Computed properties of CuVN2 (R-3m)

This crystal was derived from MgVN2 (R-3m) by replacing Mg by Cu.

Method
The geometry is from r2SCAN (our DFT code, 500 eV cutoff) under symmetry constraints. Values from the hybrid HSE06 (our DFT code) follow a separate relaxation.

Computing times, on virtual CPUs of a shared AMD EPYC server
Method | k-points | One run
r2SCAN (our DFT code) | 14×14×14 | 39 s on 1 CPU
r2SCAN (VASP) | 14×14×14 | not given
r2SCAN+D3(BJ)-ATM (our DFT code) | 14×14×14 | 51 s on 1 CPU
TM (VASP) | 14×14×14 | not given
HSE06 (our DFT code) | 11×11×11 | 32 s on 4 CPUs
RPA@r2SCAN (VASP) | n/a | not given
One run is the wall time to compute the 4-atom cell from scratch, at fixed geometry with those k-points, plus any analysis of its bands, orbitals and charges, which differs between methods. The RPA's time for a cell covers about twenty starts of its program, on the primitive cell and several k-meshes, which count as one run.

A machine-learned potential finds that this structure, once disturbed, distorts and gains at least 215 meV per atom. The plasma energy is the unscreened one, from the bands' slopes on the Fermi surface, which was sampled on a fine grid of its own, and not on the k-mesh. It is not the plasmon's energy, which is shifted by transitions between bands. Among metals that have been measured, Drude fits to optical data mostly come within 10% of such values for simple and noble metals. They are up to about 40% lower for transition metals and their compounds, and lower still for strongly correlated ones. The mean over directions is a root mean square. The product ρλ of resistivity and mean free path follows from the Fermi surface alone, which was sampled on a fine grid of its own, and not on the k-mesh. It assumes one mean free path λ for all electrons, and gives neither ρ nor λ by itself. The smaller it is, the less resistivity a thin film's or wire's surfaces add. As a guide to real films it is rough: among metals that have been measured, fits to resistivity against thickness match it for some, and are larger for most, at times tenfold. The mean over directions is a harmonic one. HSE06 tends to make a metal's bands too wide and its moments too large, so a GGA is often nearer to measurement.

Structure
The crystal is trigonal (R-3m). Its primitive cell in fractional coordinates:
a, b, c = 2.888, 2.888, 5.311 Å; α, β, γ = 105.78°, 90°, 60°
N 0.2391 0.5219 0.2828
N 0.7609 0.4781 0.7172
Cu 0 0 0
V 0.5 0 0.5

Properties
Method | Formation energy (eV/atom) | Volume per atom (Å³) | Drude plasma energy (mean over directions), in eV | Resistivity times mean free path, ρλ (mean over directions), in 10⁻¹⁶ Ω m²
r2SCAN | −0.234 | 9.11 | 2.56 | 20.62
HSE06 | −0.091 | 9.26 | n/a | n/a

It has no band gap in r2SCAN, and the states at the Fermi level are mainly V d, N p and Cu d. It has none in HSE06 either. In VASP, r2SCAN gives a formation energy of −0.280 eV/atom. LDA in the program VASP disagrees on the formation energy, giving −0.402 eV/atom. PBEsol+DMFT in the program w2dynamics has no result, as it moved more charge than its fixed density allows.

Stability
At 0 K, PBEsol in our DFT code finds it unstable against strain. The RPA's numerical error is about 5 meV per atom in a crystal with a clear gap and 15 in one without, or at times three times that, so it doesn't resolve smaller differences. In RPA@r2SCAN (VASP), at the r2SCAN geometry, this crystal's formation energy from the elements is −0.092 eV/atom.